Relaxed structures: Mo6RuNi

In Mo6RuNi, one Ni atom in 4 was replaced by Al, Mn or Pt. All runs used one cell of 32 atoms, in which the atoms and the lattice relaxed.

Al substituting for Ni in Mo6RuNi (Pm-3), 1 in 4, relaxed in PBEsol (Quantum ESPRESSO):
{"group": "Im-3", "cell": {"a": 9.783}, "sites": [["Al", "2a", 0, 0, 0], ["Mo", "24g", 0, 0.1243, 0.2523], ["Mo", "24g", 0, 0.3759, 0.2503], ["Ni", "6b", 0, 0, 0.5], ["Ru", "8c", 0.25, 0.25, 0.25]]}

Mn substituting for Ni in Mo6RuNi (Pm-3), 1 in 4, spin-polarized, relaxed in PBEsol (Quantum ESPRESSO):
{"group": "Im-3", "cell": {"a": 9.77}, "sites": [["Mn", "2a", 0, 0, 0], ["Mo", "24g", 0, 0.1239, 0.2505], ["Mo", "24g", 0, 0.3755, 0.2494], ["Ni", "6b", 0, 0, 0.5], ["Ru", "8c", 0.25, 0.25, 0.25]]}

Pt substituting for Ni in Mo6RuNi (Pm-3), 1 in 4, relaxed in PBEsol (Quantum ESPRESSO):
{"group": "Im-3", "cell": {"a": 9.792}, "sites": [["Mo", "24g", 0, 0.1256, 0.2558], ["Mo", "24g", 0, 0.3757, 0.2493], ["Ni", "6b", 0, 0, 0.5], ["Pt", "2a", 0, 0, 0], ["Ru", "8c", 0.25, 0.25, 0.25]]}
